Relaxed structures: ZnSiP2

One point defect at a time was put into ZnSiP2: Zn-on-P antisite; Zn vacancy. The perfect cell has 32 atoms. Its lattice was held, and the atoms relaxed.

A neutral Zn-on-P antisite in ZnSiP2 (I-42d), 32-atom cell, spin-polarized, relaxed in PBE:
32
Lattice="5.4186 5.4186 0 -5.4186 5.4186 0 0 5.4186 10.5394" pbc="T T T"
Zn 0.008 0.064 0.054
P -1.327 4.082 1.217
P 1.523 6.746 1.279
P -3.899 6.81 1.309
P -1.378 9.486 1.374
Si -2.621 5.387 2.528
Zn 0.033 2.711 2.613
Zn -0.01 7.924 2.574
Si 2.737 5.41 2.658
P 4.095 6.678 3.941
P 1.355 4.168 3.952
P -1.386 6.678 3.963
Zn 1.355 9.621 3.952
Si -0.028 5.41 5.247
Zn 2.719 7.924 5.331
Zn -2.743 8.129 5.291
Si -0.089 10.805 5.376
P 4.087 9.486 6.531
P 1.186 6.746 6.626
P 1.19 12.229 6.596
P -1.382 9.501 6.688
Si -0.031 8.162 7.922
Zn 2.702 10.901 7.851
Si -0.037 13.587 7.909
Zn -2.783 10.858 8.001
P -1.355 6.868 9.222
P 1.416 9.404 9.16
P -1.355 12.307 9.222
P -4.126 9.404 9.284
Zn 0.074 10.858 10.443
Si -2.679 8.162 10.522
Si 2.747 8.169 10.535

A neutral Zn vacancy in ZnSiP2 (I-42d), 32-atom cell, spin-polarized, relaxed in PBE:
{"group": "I-4", "cell": {"a": 7.663, "c": 21.079}, "sites": [["P", "8g", 0.0068, 0.2434, 0.8136], ["P", "8g", 0.0072, 0.747, 0.5582], ["P", "8g", 0.0089, 0.7418, 0.0629], ["P", "8g", 0.0106, 0.2409, 0.3126], ["Si", "4e", 0, 0, 0.2494], ["Si", "4f", 0, 0.5, 0.0008], ["Si", "8g", 0.2449, 0.7495, 0.6229], ["Zn", "2a", 0, 0, 0], ["Zn", "2c", 0, 0.5, 0.25], ["Zn", "2d", 0, 0.5, 0.75], ["Zn", "8g", 0.2462, 0.2464, 0.6234]]}
